Relaxed structures from a DFT study of interstitial C in SiO2 (P3221)

They can include metastable forms and reference structures, such as a clean host or a free molecule. Learned potentials proposed many of the starting structures, and made any amorphous part.

A periodic cell (CO108Si54, charge +4), relaxed in r2SCAN:
163
Lattice="7.3794 -4.2605 -10.8317 0 8.521 -10.8317 7.3794 4.2605 10.8317" pbc="T T T"
O 8.928 5.58 -17.557
Si 6.201 2.154 -16.389
O 7.512 2.472 -15.531
O 7.643 5.902 -15.191
Si 6.212 6.234 -14.515
Si 8.61 1.999 -14.44
Si 11.13 6.244 -14.441
O 5.49 4.875 -13.854
O 8.175 0.587 -13.794
O 10.602 4.839 -13.84
O 8.674 3.117 -13.277
O 6.297 7.235 -13.255
O 11.198 7.327 -13.248
Si 9.635 4.261 -12.669
Si 7.204 0.029 -12.631
Si 4.788 4.216 -12.628
O 8.692 5.415 -12.053
O 6.31 1.249 -12.033
O 3.29 4.991 -11.985
O 13.203 7.758 -11.609
O 10.552 3.651 -11.486
O 8.195 7.932 -11.53
O 8.064 -0.542 -11.386
O 5.631 3.657 -11.432
O 3.251 8.257 -11.308
Si 11.094 2.266 -10.877
Si 8.639 6.525 -10.879
Si 8.604 -1.942 -10.817
Si 6.267 2.265 -10.783
O 10.079 6.658 -10.178
O 7.688 2.581 -10.102
O 5.219 7.26 -9.872
Si 3.688 7.679 -9.901
O 7.559 6.078 -9.757
O 10.119 1.683 -9.726
O 12.577 6.011 -9.69
O 7.688 -2.543 -9.631
O 5.277 1.741 -9.631
O 2.817 6.423 -9.433
Si 6.226 -2.312 -8.973
Si 8.706 1.93 -9.009
Si 3.825 1.954 -8.98
Si 11.124 6.241 -9.036
Si 1.291 6.332 -8.893
Si 6.232 6.389 -8.918
O 3.27 8.947 -8.657
O 5.589 4.983 -8.47
O 8.129 0.562 -8.4
O 8.175 9.126 -8.376
O 10.699 4.838 -8.313
O 13.088 9.082 -8.328
O 3.805 3.155 -7.911
O 11.145 7.373 -7.889
O 6.275 -1.196 -7.809
O 8.926 2.952 -7.748
O 1.255 7.414 -7.679
O 6.439 7.314 -7.608
Si 4.74 4.311 -7.263
Si 9.648 4.275 -7.254
Si 7.181 -0.009 -7.214
Si 2.304 8.53 -7.208
Si 12.08 8.496 -7.205
Si 7.336 8.568 -7.122
O 13.84 5.506 -6.866
O 11.28 1.279 -6.734
O 8.597 5.372 -6.748
O 6.237 1.161 -6.636
O 3.837 5.45 -6.563
O 11.159 9.663 -6.579
O 6.414 9.732 -6.494
O 3.203 -0.596 -6.052
O 0.786 3.678 -6.056
O 5.715 3.679 -6.141
O 3.359 7.984 -6.139
O 8.113 -0.574 -6.01
O 12.913 7.809 -5.993
O 8.332 7.963 -5.985
O 10.626 3.842 -5.822
Si 6.188 2.285 -5.475
Si 8.629 6.457 -5.531
Si 3.758 -1.972 -5.445
Si 8.685 -1.96 -5.431
Si 11.146 2.19 -5.42
Si 1.292 2.276 -5.428
Si 3.76 6.579 -5.409
O 10.145 6.346 -4.961
O 5.233 -1.748 -4.831
O 2.743 2.496 -4.777
O 7.661 2.504 -4.838
O 10.12 -1.733 -4.747
O 12.543 2.523 -4.727
O 5.168 6.823 -4.657
Si 11.047 5.085 -4.577
O 12.572 5.519 -4.622
O 10.066 1.639 -4.391
O 7.639 5.965 -4.367
O 5.207 1.806 -4.288
O 2.66 6.126 -4.336
O 5.236 10.328 -4.238
O 10.164 10.364 -4.223
Si 8.607 1.852 -3.709
Si 3.757 2.013 -3.623
Si 13.595 2.005 -3.581
Si 6.232 6.195 -3.629
Si 8.722 10.708 -3.615
O 10.66 4.432 -3.184
O 8.063 0.456 -3.139
O 8.167 9.258 -3.085
O 3.253 0.627 -2.957
O 13.052 0.61 -2.996
O 5.721 4.826 -2.987
O 8.729 2.866 -2.446
O 3.809 3.113 -2.44
O 13.643 3.131 -2.422
O 6.512 7.262 -2.4
O 8.845 11.647 -2.306
O 10.814 7.367 -2.155
Si 7.291 8.561 -1.974
Si 7.211 -0.067 -1.864
Si 9.743 3.99 -1.922
Si 12.177 -0.069 -1.818
Si 2.31 0.132 -1.752
Si 4.764 4.243 -1.818
C 10.059 8.17 -1.481
O 6.294 1.114 -1.251
O 8.874 5.249 -1.345
O 1.3 1.269 -1.218
O 3.857 5.426 -1.214
O 11.267 1.029 -1.088
O 8.817 7.845 -1.085
O 6.558 9.45 -0.915
O 10.675 3.536 -0.701
O 5.714 3.628 -0.66
Si 6.251 2.225 -0.081
Si 8.848 6.239 -0.109
Si 11.184 2.182 0.031
Si 6.283 10.741 0.063
O 2.704 2.547 0.648
O 7.683 2.452 0.614
O 10.219 6.614 0.589
O 5.148 6.825 0.628
O 12.628 2.456 0.677
O 7.605 6.148 0.839
O 7.685 11.079 0.772
O 5.192 1.709 1.059
O 10.154 1.751 1.189
Si 3.78 2.064 1.712
Si 6.208 6.285 1.693
Si 8.686 1.987 1.799
O 5.753 4.872 2.344
O 8.372 9.077 2.374
O 10.625 4.855 2.454
O 8.714 3.137 2.941
O 6.429 7.355 2.871
O 3.894 3.07 2.956
Si 4.815 4.296 3.535
Si 7.355 8.505 3.511
Si 9.653 4.265 3.61
O 8.728 5.441 4.214
O 5.67 3.712 4.767
Si 6.245 2.365 5.455
O 7.675 2.729 6.127
O 7.643 6.046 6.549

A periodic cell (CO108Si54), relaxed in r2SCAN:
163
Lattice="7.3794 -4.2605 -10.8317 0 8.521 -10.8317 7.3794 4.2605 10.8317" pbc="T T T"
O 8.731 5.491 -17.446
O 5.668 3.669 -16.852
Si 6.21 2.287 -16.222
O 7.665 2.523 -15.569
O 7.648 6.047 -15.11
Si 6.186 6.274 -14.458
Si 8.666 1.997 -14.413
Si 11.163 6.224 -14.444
O 8.137 0.614 -13.769
O 10.617 4.838 -13.833
O 5.694 4.89 -13.788
O 11.222 7.321 -13.261
O 6.27 7.395 -13.297
O 8.753 3.098 -13.231
Si 7.199 -0.007 -12.604
Si 4.765 4.268 -12.618
Si 9.698 4.26 -12.636
O 6.265 1.134 -11.954
O 3.831 5.41 -11.969
O 8.773 5.419 -12.004
O 5.697 3.641 -11.453
O 10.671 3.681 -11.485
O 3.258 7.925 -11.488
O 8.146 7.914 -11.493
O 13.069 7.936 -11.471
O 8.128 -0.638 -11.436
Si 6.211 2.26 -10.796
Si 3.771 6.548 -10.824
Si 8.69 6.542 -10.844
Si 13.601 6.553 -10.826
O 7.687 2.481 -10.184
O 5.235 6.785 -10.194
O 10.148 6.789 -10.199
O 7.754 -2.668 -9.736
O 10.199 1.832 -9.681
O 7.693 6.035 -9.676
O 2.766 6.074 -9.65
O 12.604 6.061 -9.653
O 5.216 1.773 -9.612
Si 6.272 -2.429 -9.152
Si 3.756 2.044 -8.968
Si 8.741 2.047 -9.042
Si 1.303 6.302 -9.014
Si 6.237 6.285 -9.029
Si 11.137 6.279 -9.026
O 8.33 0.64 -8.369
O 5.706 4.911 -8.379
O 10.623 4.887 -8.401
O 13.076 9.053 -8.387
O 3.253 9.168 -8.37
O 8.178 9.154 -8.401
C 6.177 -1.048 -7.897
O 8.751 3.165 -7.878
O 1.355 7.428 -7.853
O 6.307 7.403 -7.865
O 3.853 3.165 -7.809
O 11.169 7.369 -7.834
O 5.002 -0.924 -7.524
Si 7.383 0.164 -7.155
Si 4.764 4.342 -7.196
Si 9.686 4.301 -7.223
Si 12.106 8.516 -7.199
Si 2.288 8.576 -7.215
Si 7.241 8.552 -7.232
O 11.201 1.167 -6.565
O 6.499 1.378 -6.58
O 8.751 5.449 -6.586
O 13.663 5.448 -6.572
O 3.81 5.5 -6.602
O 11.156 9.649 -6.563
O 6.296 9.698 -6.605
O 10.613 3.675 -6.057
O 8.169 7.946 -6.055
O 8.237 -0.523 -5.972
O 0.76 3.684 -6.028
O 5.687 3.792 -5.986
O 3.188 7.971 -6.013
Si 3.698 -2 -5.408
Si 8.692 -1.962 -5.397
Si 1.267 2.286 -5.402
Si 11.128 2.294 -5.408
Si 6.264 2.419 -5.371
Si 3.733 6.579 -5.399
Si 8.682 6.56 -5.412
O 5.168 -1.753 -4.78
O 10.157 -1.778 -4.762
O 2.74 2.499 -4.783
O 12.586 2.531 -4.764
O 5.192 6.808 -4.753
O 10.138 6.773 -4.759
O 7.674 2.685 -4.643
O 5.224 1.794 -4.306
O 7.665 6.069 -4.257
O 5.241 10.263 -4.256
O 10.117 1.802 -4.248
O 2.74 6.031 -4.245
O 12.597 6.026 -4.226
O 10.142 10.209 -4.212
Si 3.769 2.003 -3.641
Si 13.575 2.013 -3.595
Si 8.685 2.051 -3.553
Si 6.207 6.285 -3.607
Si 11.135 6.269 -3.592
Si 8.682 10.499 -3.603
O 3.294 0.595 -3.012
O 8.134 0.647 -2.984
O 13.037 0.622 -2.982
O 5.703 4.881 -2.991
O 10.614 4.884 -2.953
O 8.129 9.132 -2.954
O 3.837 3.117 -2.465
O 8.767 11.633 -2.452
O 13.636 3.117 -2.418
O 6.269 7.374 -2.412
O 11.204 7.383 -2.423
O 8.792 3.101 -2.333
Si 2.345 -0.002 -1.85
Si 7.206 0.014 -1.821
Si 12.114 -0.009 -1.815
Si 4.769 4.267 -1.823
Si 7.205 8.525 -1.779
Si 9.725 4.277 -1.749
O 1.427 1.181 -1.256
O 11.115 1.111 -1.216
O 6.264 1.154 -1.176
O 3.849 5.427 -1.182
O 8.797 5.425 -1.107
O 6.28 9.686 -1.15
O 5.7 3.656 -0.65
O 10.696 3.661 -0.611
O 8.146 7.919 -0.613
Si 1.341 2.233 -0.038
Si 11.147 2.222 -0.037
Si 6.228 2.273 -0.012
Si 3.821 6.556 -0.024
Si 8.708 6.558 0.042
O 12.668 2.314 0.491
O 2.786 2.505 0.624
O 7.703 2.491 0.598
O 5.283 6.775 0.617
O 7.684 11.052 0.642
O 10.165 6.83 0.679
O 5.243 1.782 1.174
O 10.166 1.775 1.164
O 7.72 6.045 1.214
Si 3.78 2.022 1.806
Si 8.695 2.016 1.783
Si 6.248 6.288 1.822
O 5.704 4.915 2.466
O 10.542 4.96 2.514
O 8.166 9.18 2.468
O 8.709 3.153 2.925
O 3.835 3.151 2.961
O 6.284 7.422 2.973
Si 4.766 4.289 3.623
Si 9.603 4.286 3.646
Si 7.22 8.562 3.625
O 8.649 5.437 4.257
O 5.689 3.66 4.794
O 10.389 3.623 4.894
Si 6.232 2.273 5.412
O 7.691 2.493 6.058
O 7.661 6.049 6.61

A periodic cell (CO108Si54, charge -2), relaxed in r2SCAN:
163
Lattice="7.3794 -4.2605 -10.8317 0 8.521 -10.8317 7.3794 4.2605 10.8317" pbc="T T T"
O 8.775 5.481 -17.432
O 5.751 3.654 -16.964
Si 6.226 2.284 -16.294
O 7.694 2.46 -15.641
O 7.709 6.061 -15.086
Si 11.16 6.243 -14.472
Si 6.226 6.272 -14.465
Si 8.678 1.993 -14.448
O 8.166 0.629 -13.757
O 5.771 4.869 -13.789
O 10.651 4.86 -13.807
O 8.734 3.143 -13.312
O 6.321 7.356 -13.252
O 11.212 7.356 -13.304
Si 4.799 4.267 -12.655
Si 9.677 4.276 -12.658
Si 7.208 -0.013 -12.615
O 6.263 1.131 -11.985
O 3.851 5.399 -12.004
O 8.758 5.44 -12.027
O 8.111 -0.665 -11.452
O 5.709 3.633 -11.472
O 10.572 3.645 -11.469
O 3.233 7.91 -11.494
O 8.175 7.939 -11.464
O 13.034 7.913 -11.486
Si 3.754 6.53 -10.858
Si 13.593 6.541 -10.857
Si 8.604 -2.056 -10.785
Si 6.2 2.243 -10.81
Si 11.106 2.266 -10.827
Si 8.69 6.542 -10.846
O 7.661 2.437 -10.159
O 10.141 6.747 -10.181
O 5.208 6.774 -10.204
O 10.122 1.729 -9.67
O 5.174 1.78 -9.659
O 2.743 6.044 -9.692
O 7.672 6.026 -9.701
O 12.585 5.952 -9.735
O 7.642 -2.569 -9.608
Si 6.218 6.271 -9.051
Si 6.128 -2.364 -8.971
Si 8.657 1.897 -8.996
Si 3.727 2.034 -9
Si 11.144 6.177 -9.039
Si 1.294 6.294 -9.028
O 12.881 8.924 -8.6
O 10.592 4.759 -8.48
O 8.19 0.502 -8.376
O 5.701 4.893 -8.397
O 3.262 9.128 -8.382
O 8.141 9.157 -8.434
O 1.377 7.4 -7.852
O 6.287 7.391 -7.892
O 8.732 3.04 -7.843
O 3.831 3.158 -7.839
O 11.197 7.175 -7.78
C 6.029 -1.3 -7.589
Si 9.673 4.209 -7.265
Si 7.234 8.534 -7.257
Si 12.082 8.453 -7.27
Si 7.178 -0.049 -7.174
Si 4.77 4.302 -7.214
Si 2.294 8.567 -7.212
O 4.689 -1.087 -7.08
O 11.227 1.139 -6.587
O 6.417 1.295 -6.61
O 8.766 5.389 -6.638
O 13.639 5.412 -6.617
O 3.829 5.466 -6.605
O 11.1 9.482 -6.553
O 6.289 9.66 -6.602
O 10.62 3.639 -6.082
O 8.171 7.887 -6.114
O 8.281 -0.458 -5.985
O 0.747 3.697 -6.03
O 5.702 3.74 -6.021
O 3.211 7.942 -6.031
Si 3.918 -1.837 -5.737
Si 1.265 2.273 -5.46
Si 8.704 6.512 -5.473
Si 8.678 -1.913 -5.433
Si 6.258 2.338 -5.422
Si 11.139 2.26 -5.429
Si 3.754 6.558 -5.416
O 10.169 -1.779 -4.797
O 2.741 2.479 -4.842
O 12.6 2.504 -4.792
O 10.148 6.73 -4.8
O 5.218 6.798 -4.787
O 5.224 -1.716 -4.727
O 7.683 2.61 -4.71
O 10.285 10.301 -4.39
O 5.223 1.809 -4.292
O 10.141 1.778 -4.256
O 7.685 6.02 -4.315
O 12.618 6.044 -4.281
O 5.249 10.272 -4.267
O 2.768 6.021 -4.248
Si 3.758 2.033 -3.666
Si 8.862 10.532 -3.748
Si 8.69 2.031 -3.595
Si 13.597 2 -3.624
Si 6.251 6.31 -3.643
Si 11.162 6.272 -3.634
O 8.16 0.648 -2.964
O 13.069 0.62 -2.983
O 10.655 4.886 -2.978
O 5.723 4.95 -2.959
O 8.282 9.171 -3.034
O 3.269 0.698 -2.93
O 13.655 3.13 -2.475
O 3.813 3.205 -2.548
O 11.235 7.386 -2.468
O 6.362 7.454 -2.512
O 8.818 11.648 -2.547
O 8.784 3.134 -2.417
Si 7.316 8.6 -1.885
Si 2.304 0.013 -1.836
Si 7.229 0.005 -1.811
Si 12.113 0.005 -1.83
Si 4.751 4.304 -1.845
Si 9.73 4.281 -1.797
O 11.124 1.14 -1.255
O 1.33 1.109 -1.151
O 6.271 1.146 -1.19
O 3.81 5.433 -1.184
O 8.803 5.445 -1.175
O 6.366 9.73 -1.228
O 5.662 3.648 -0.683
O 8.197 7.954 -0.688
O 10.659 3.656 -0.639
Si 11.151 2.229 -0.044
Si 6.198 2.271 -0.037
Si 8.702 6.577 -0.025
O 12.634 2.34 0.514
O 2.709 2.471 0.645
O 7.655 2.515 0.594
O 5.191 6.769 0.635
O 10.137 6.843 0.652
O 7.653 11.057 0.658
O 5.194 1.774 1.125
O 10.109 1.751 1.097
O 7.662 6.066 1.102
Si 3.741 1.998 1.789
Si 8.671 2.024 1.759
Si 6.219 6.275 1.781
O 5.707 4.889 2.429
O 8.165 9.161 2.444
O 10.494 4.963 2.457
O 3.844 3.12 2.947
O 8.699 3.157 2.893
O 6.294 7.392 2.946
Si 4.781 4.256 3.597
Si 9.589 4.298 3.626
Si 7.217 8.54 3.599
O 8.603 5.502 4.136
O 5.716 3.635 4.758
O 10.193 3.703 4.983
Si 6.261 2.255 5.405
O 7.718 2.475 6.015
O 7.676 6.028 6.568

A periodic cell (CO108Si54, charge -1, atomic moments summing to 0.6 μB), relaxed in r2SCAN:
163
Lattice="7.3794 -4.2605 -10.8317 0 8.521 -10.8317 7.3794 4.2605 10.8317" pbc="T T T"
O 8.77 5.473 -17.42
O 5.728 3.643 -16.92
Si 6.235 2.27 -16.263
O 7.699 2.477 -15.615
O 7.744 6.023 -15.05
Si 8.694 1.987 -14.44
Si 6.254 6.245 -14.446
Si 11.209 6.224 -14.446
O 8.173 0.619 -13.762
O 10.678 4.843 -13.799
O 5.768 4.855 -13.775
O 8.766 3.126 -13.293
O 11.247 7.339 -13.279
O 6.328 7.351 -13.261
Si 7.226 -0.012 -12.609
Si 4.803 4.251 -12.633
Si 9.706 4.263 -12.645
O 6.289 1.134 -11.972
O 3.857 5.389 -11.991
O 8.776 5.425 -12.026
O 10.609 3.649 -11.453
O 3.261 7.904 -11.486
O 8.188 7.925 -11.47
O 13.075 7.917 -11.465
O 8.137 -0.657 -11.442
O 5.716 3.633 -11.444
Si 6.217 2.243 -10.796
Si 11.143 2.267 -10.819
Si 3.78 6.523 -10.844
Si 8.711 6.532 -10.848
O 10.173 6.736 -10.202
O 5.244 6.761 -10.208
O 7.68 2.442 -10.148
O 7.681 -2.602 -9.659
O 10.154 1.738 -9.659
O 2.783 6.046 -9.662
O 7.707 6.02 -9.688
O 12.622 5.96 -9.727
O 5.205 1.754 -9.636
Si 11.169 6.174 -9.055
Si 6.183 -2.403 -9.046
Si 8.695 1.932 -8.995
Si 3.753 2.022 -8.985
Si 1.324 6.287 -9.018
Si 6.248 6.263 -9.046
O 10.625 4.767 -8.471
O 12.959 8.965 -8.5
O 8.217 0.534 -8.354
O 5.724 4.885 -8.394
O 3.269 9.138 -8.368
O 8.166 9.151 -8.417
O 6.313 7.382 -7.885
O 3.856 3.146 -7.826
O 8.757 3.059 -7.833
O 11.208 7.198 -7.813
O 1.382 7.403 -7.848
C 6.08 -1.229 -7.669
Si 9.707 4.224 -7.252
Si 4.785 4.307 -7.211
Si 12.082 8.437 -7.237
Si 7.249 8.529 -7.244
Si 2.305 8.559 -7.205
O 4.847 -1.214 -7.126
Si 7.269 0.02 -7.125
O 11.244 1.13 -6.563
O 6.44 1.301 -6.574
O 8.804 5.405 -6.628
O 13.663 5.416 -6.602
O 3.843 5.469 -6.605
O 6.301 9.658 -6.596
O 11.089 9.48 -6.544
O 10.651 3.64 -6.076
O 8.183 7.893 -6.092
O 0.772 3.695 -6.02
O 5.719 3.751 -6.013
O 3.218 7.944 -6.019
O 8.269 -0.517 -5.943
Si 3.924 -1.892 -5.68
Si 8.722 6.517 -5.454
Si 8.726 -1.96 -5.383
Si 1.284 2.279 -5.432
Si 11.163 2.263 -5.415
Si 6.278 2.369 -5.39
Si 3.766 6.556 -5.409
O 5.287 -1.761 -4.766
O 10.214 -1.798 -4.778
O 2.766 2.475 -4.826
O 12.621 2.507 -4.775
O 10.162 6.749 -4.773
O 5.229 6.792 -4.777
O 7.711 2.622 -4.699
O 10.316 10.323 -4.353
O 5.247 1.817 -4.276
O 7.697 6.005 -4.311
O 12.626 6.019 -4.259
O 10.157 1.783 -4.245
O 2.779 6.011 -4.248
O 5.295 10.262 -4.244
Si 8.875 10.522 -3.72
Si 3.779 2.029 -3.647
Si 8.709 2.029 -3.578
Si 13.612 2.003 -3.603
Si 6.263 6.298 -3.635
Si 11.169 6.257 -3.614
O 8.17 0.637 -2.97
O 13.081 0.62 -2.969
O 5.735 4.936 -2.956
O 10.648 4.868 -2.977
O 8.32 9.155 -3.013
O 3.31 0.666 -2.945
O 3.829 3.188 -2.517
O 6.386 7.441 -2.504
O 8.835 11.643 -2.532
O 8.792 3.113 -2.384
O 13.663 3.125 -2.445
O 11.248 7.359 -2.436
Si 7.339 8.583 -1.871
Si 2.345 0.002 -1.838
Si 7.24 -0.003 -1.811
Si 12.142 -0.006 -1.811
Si 4.771 4.297 -1.83
Si 9.733 4.275 -1.786
O 1.388 1.126 -1.18
O 6.282 1.135 -1.186
O 11.15 1.12 -1.216
O 3.834 5.429 -1.17
O 8.808 5.436 -1.159
O 6.389 9.723 -1.231
O 5.688 3.641 -0.671
O 8.209 7.943 -0.663
O 10.675 3.653 -0.633
Si 1.285 2.211 0.017
Si 11.152 2.231 -0.032
Si 6.218 2.26 -0.031
Si 8.717 6.564 -0.006
Si 6.253 10.791 -0.025
O 12.644 2.366 0.534
O 7.683 2.493 0.59
O 5.228 6.763 0.646
O 2.744 2.481 0.657
O 10.16 6.815 0.666
O 7.694 11.044 0.654
O 5.222 1.765 1.141
O 10.139 1.767 1.138
O 7.694 6.053 1.136
Si 3.772 2 1.805
Si 8.681 2.017 1.772
Si 6.245 6.271 1.802
O 5.731 4.888 2.452
O 10.546 4.937 2.487
O 8.189 9.159 2.457
O 8.69 3.163 2.901
O 3.868 3.12 2.965
O 6.315 7.391 2.963
Si 4.807 4.254 3.62
Si 9.587 4.297 3.626
Si 7.239 8.541 3.611
O 8.625 5.483 4.181
O 5.742 3.63 4.781
O 10.307 3.678 4.913
Si 6.291 2.247 5.414
O 7.762 2.457 6.011
O 7.696 6.038 6.596

A periodic cell (CO108Si54, charge +1, atomic moments summing to 0.7 μB), relaxed in r2SCAN:
163
Lattice="7.3794 -4.2605 -10.8317 0 8.521 -10.8317 7.3794 4.2605 10.8317" pbc="T T T"
O 8.735 5.464 -17.449
O 5.659 3.671 -16.828
Si 6.211 2.281 -16.21
O 7.666 2.532 -15.567
O 7.632 6.026 -15.114
Si 6.177 6.268 -14.45
Si 8.671 2 -14.416
Si 11.163 6.222 -14.438
O 8.137 0.613 -13.782
O 10.61 4.836 -13.837
O 5.67 4.886 -13.794
O 11.228 7.316 -13.251
O 6.271 7.391 -13.297
O 8.754 3.092 -13.226
Si 7.194 0.001 -12.621
Si 4.741 4.265 -12.622
Si 9.695 4.259 -12.635
O 6.26 1.135 -11.961
O 3.814 5.416 -11.98
O 8.769 5.419 -12.009
O 5.671 3.64 -11.452
O 10.671 3.688 -11.481
O 3.245 7.925 -11.484
O 8.152 7.915 -11.495
O 8.125 -0.626 -11.445
O 13.074 7.95 -11.449
Si 6.195 2.262 -10.805
Si 3.767 6.546 -10.827
Si 8.689 6.54 -10.847
Si 13.605 6.548 -10.828
O 7.672 2.489 -10.192
O 5.235 6.785 -10.206
O 10.149 6.788 -10.204
O 7.784 -2.605 -9.71
O 10.197 1.826 -9.699
O 7.694 6.035 -9.677
O 2.77 6.063 -9.651
O 12.609 6.066 -9.651
O 5.212 1.753 -9.615
Si 6.278 -2.509 -9.237
Si 8.746 2.072 -9.073
Si 3.747 2.045 -8.978
Si 1.306 6.291 -9.02
Si 6.236 6.288 -9.038
Si 11.138 6.279 -9.033
O 8.315 0.642 -8.402
O 5.704 4.91 -8.39
O 10.625 4.897 -8.389
O 3.25 9.171 -8.388
O 8.184 9.158 -8.395
O 13.121 9.083 -8.338
C 6.166 -1.02 -7.922
O 8.758 3.155 -7.88
O 1.358 7.422 -7.864
O 6.304 7.406 -7.874
O 11.184 7.396 -7.859
O 3.854 3.159 -7.816
O 5.045 -0.871 -7.576
Si 4.762 4.342 -7.209
Si 9.685 4.303 -7.218
Si 12.107 8.511 -7.174
Si 2.304 8.559 -7.229
Si 7.236 8.552 -7.233
Si 7.455 0.232 -7.133
O 11.172 1.163 -6.569
O 6.482 1.355 -6.575
O 8.741 5.445 -6.588
O 3.81 5.49 -6.601
O 13.66 5.461 -6.576
O 6.292 9.701 -6.61
O 11.193 9.702 -6.595
O 10.605 3.674 -6.052
O 8.166 7.946 -6.057
O 8.204 -0.585 -6.005
O 0.751 3.696 -6.022
O 5.696 3.78 -6.008
O 3.207 7.966 -6.027
Si 3.687 -1.994 -5.391
Si 8.694 -2.014 -5.388
Si 1.262 2.303 -5.392
Si 11.125 2.291 -5.409
Si 6.253 2.424 -5.359
Si 3.742 6.574 -5.402
Si 8.678 6.559 -5.415
O 10.144 -1.774 -4.75
O 5.167 -1.745 -4.784
O 2.739 2.511 -4.78
O 12.588 2.517 -4.775
O 5.203 6.801 -4.76
O 10.144 6.775 -4.778
O 7.681 2.658 -4.663
O 5.213 1.788 -4.309
O 7.674 6.067 -4.25
O 5.234 10.263 -4.262
O 10.121 1.797 -4.241
O 2.744 6.038 -4.248
O 12.595 6.021 -4.219
O 10.12 10.21 -4.224
Si 3.76 2.008 -3.634
Si 8.687 2.045 -3.551
Si 13.572 2.013 -3.596
Si 6.211 6.28 -3.609
Si 11.126 6.267 -3.6
Si 8.657 10.5 -3.604
O 3.276 0.601 -3.01
O 8.132 0.639 -2.991
O 13.035 0.626 -2.971
O 5.708 4.87 -3.002
O 10.598 4.882 -2.966
O 8.112 9.13 -2.963
O 3.84 3.116 -2.456
O 8.757 11.631 -2.454
O 13.626 3.12 -2.418
O 6.261 7.367 -2.41
O 11.185 7.379 -2.428
O 8.779 3.1 -2.336
Si 2.334 -0.006 -1.847
Si 7.207 0.012 -1.82
Si 12.118 -0.014 -1.807
Si 4.779 4.268 -1.824
Si 9.707 4.285 -1.761
Si 7.194 8.522 -1.782
O 11.119 1.102 -1.191
O 1.408 1.172 -1.24
O 6.269 1.156 -1.178
O 3.86 5.434 -1.191
O 6.271 9.69 -1.158
O 8.782 5.427 -1.11
O 5.71 3.66 -0.651
O 10.688 3.667 -0.623
O 8.137 7.924 -0.614
Si 1.375 2.262 -0.061
Si 11.12 2.233 -0.043
Si 6.24 2.277 -0.014
Si 3.83 6.561 -0.035
Si 8.695 6.56 0.04
O 12.659 2.341 0.505
O 2.809 2.516 0.609
O 7.72 2.493 0.592
O 5.283 6.783 0.618
O 7.688 11.056 0.639
O 10.158 6.823 0.669
O 5.261 1.789 1.179
O 10.183 1.809 1.197
O 7.718 6.048 1.221
Si 3.795 2.025 1.801
Si 8.69 2.024 1.795
Si 6.243 6.293 1.826
O 5.694 4.921 2.468
O 10.55 4.952 2.517
O 8.157 9.175 2.462
O 8.696 3.16 2.942
O 3.818 3.154 2.955
O 6.275 7.424 2.98
Si 4.751 4.293 3.62
Si 9.586 4.301 3.648
Si 7.212 8.566 3.626
O 8.646 5.449 4.268
O 5.67 3.663 4.792
O 10.438 3.639 4.862
Si 6.221 2.276 5.405
O 7.68 2.506 6.053
O 7.664 6.055 6.622
